RuPtRh2Al8 (C2/m)

This crystal was derived from RuPtCu2Al8 (C2; itself made from Al2Cu by substitution) by replacing Cu by Rh.

How was it computed?
Structure relaxed by PBE in the program VASP. Also run on that structure: r2SCAN (VASP). Relaxed separately: the machine-learned potential PET-OMat-S.

Computing times, on virtual CPUs of a shared server
Method | k-points | One run
PBE (VASP) | 6×6×4 | 3.3 min on 2 CPUs
r2SCAN (VASP) | 6×6×4 | 5 min on 8 CPUs
PET-OMat-S | n/a | under 1 s on 1 CPU
One run is the wall time to compute the 12-atom cell from scratch, at fixed geometry with those k-points, plus any analysis of its bands, orbitals and charges, which differs between methods.

The density of states is a broadened average over interpolated bands, and can be 20% or more from the value at the Fermi level itself.

What does the calculation predict?
Property | PBE | PET-OMat-S | r2SCAN
Formation energy (eV/atom) | −0.639 | −0.646 | n/a
Volume per atom (Å³) | 17.22 | 17.21 | n/a
Bulk modulus (GPa) | n/a | 128 | n/a
Density of states within 0.4 eV of E_F (states/eV per atom) | 0.39 | n/a | 0.35

It has no band gap in PBE.

What is known of its stability?
At 0 K, PET-OMat-S finds no imaginary vibration in a supercell of 48 atoms.

Where are the atoms?
The crystal is monoclinic (C2/m). Its primitive cell in POSCAR format:
RuPtRh2Al8
1.0
1.4475 -4.9076 0.2362
5.1159 -0.0879 0.2362
-0.8792 0.6692 8.2114
Al Rh Ru Pt
8 2 1 1
Direct
0.3846 0.6198 0.7528
0.8698 0.1345 0.7528
0.625 0.8751 0.5
0.1249 0.375 0.5
0.8655 0.1302 0.2472
0.3802 0.6154 0.2472
0.125 0.3751 0
0.6249 0.875 0
0.8777 0.6277 0.2546
0.3723 0.1223 0.7454
0.625 0.375 0
0.125 0.875 0.5